Relaxed structures: BaRh2Zn

Films of BaRh2Zn were cut with (10-10) or (11-20) faces. Each has the bulk's composition, and bare surfaces. Indices refer to the conventional cell of the ordered crystal (R-3m). The in-plane lattice was held at the bulk's, and all atoms relaxed.

The (10-10) surface of BaRh2Zn (R-3m), 7.7 Å film, relaxed in r2SCAN:
24
Lattice="4.4498 0 0 0 16.4579 0 0 0 19.3843" pbc="T T F"
Zn 2.225 13.73 6.399
Ba 2.225 5.564 6.554
Rh 2.225 2.861 6.659
Rh 2.225 8.365 6.869
Ba 0 10.871 7.632
Zn 0 2.906 7.687
Rh 0 13.724 7.667
Rh 0 7.908 7.942
Ba 2.225 0.029 8.651
Rh 2.225 13.433 8.883
Rh 2.225 3.034 9.19
Zn 2.225 8.132 9.264
Zn 0 13.811 10.12
Rh 0 2.452 10.195
Rh 0 8.511 10.501
Ba 0 5.457 10.734
Rh 2.225 14.036 11.442
Zn 2.225 2.58 11.698
Rh 2.225 8.22 11.717
Ba 2.225 11.073 11.753
Rh 0 13.579 12.515
Rh 0 2.625 12.725
Ba 0 16.38 12.831
Zn 0 8.214 12.985

The (10-10) surface of BaRh2Zn (R-3m), 7.7 Å film, relaxed in PBEsol:
24
Lattice="4.4232 0 0 0 16.2298 0 0 0 19.3843" pbc="T T F"
Zn 2.212 13.525 6.396
Ba 2.212 5.509 6.581
Rh 2.212 2.861 6.666
Rh 2.212 8.264 6.89
Rh 0 13.543 7.648
Zn 0 2.888 7.709
Ba 0 10.726 7.668
Rh 0 7.805 7.953
Ba 2.212 0.023 8.665
Rh 2.212 13.242 8.881
Rh 2.212 3.001 9.185
Zn 2.212 8.014 9.284
Zn 0 13.626 10.1
Rh 0 2.409 10.199
Rh 0 8.398 10.503
Ba 0 5.387 10.719
Rh 2.212 13.835 11.432
Zn 2.212 2.522 11.676
Rh 2.212 8.097 11.736
Ba 2.212 10.914 11.716
Rh 0 13.376 12.494
Rh 0 2.549 12.718
Ba 0 16.131 12.803
Zn 0 8.114 12.988

The (11-20) surface of BaRh2Zn (R-3m), 11.1 Å film, relaxed in r2SCAN:
20
Lattice="7.5164 -0.0298 0 -2.2254 5.6341 0 0 0 21.8463" pbc="T T F"
Ba 2.645 2.802 6.248
Zn -1.113 2.817 6.433
Rh 4.72 0.842 6.601
Rh 0.571 4.762 6.601
Ba 0 0 8.562
Zn 3.758 -0.015 8.734
Rh 5.388 2.059 8.699
Rh -0.097 3.545 8.699
Rh 4.737 0.835 10.923
Zn -1.113 2.817 10.923
Ba 2.645 2.802 10.923
Rh 0.554 4.77 10.923
Zn 3.758 -0.015 13.112
Rh 5.388 2.059 13.147
Rh -0.097 3.545 13.147
Ba 0 0 13.284
Rh 4.72 0.842 15.245
Rh 0.571 4.762 15.245
Zn -1.113 2.817 15.414
Ba 2.645 2.802 15.598

The (11-20) surface of BaRh2Zn (R-3m), 11.1 Å film, relaxed in PBEsol:
20
Lattice="7.44 0 0 -2.1807 5.5708 0 0 0 21.8463" pbc="T T F"
Ba 2.63 2.785 6.314
Zn -1.09 2.785 6.447
Rh 4.675 0.845 6.62
Rh 0.584 4.726 6.62
Ba 0 0 8.588
Rh 5.335 2.06 8.704
Rh -0.076 3.51 8.704
Zn 3.72 0 8.757
Rh 4.701 0.854 10.923
Zn -1.09 2.785 10.923
Ba 2.63 2.785 10.923
Rh 0.558 4.717 10.923
Zn 3.72 0 13.09
Rh 5.335 2.06 13.142
Rh -0.076 3.51 13.142
Ba 0 0 13.258
Rh 4.675 0.845 15.227
Rh 0.584 4.726 15.227
Zn -1.09 2.785 15.399
Ba 2.63 2.785 15.532
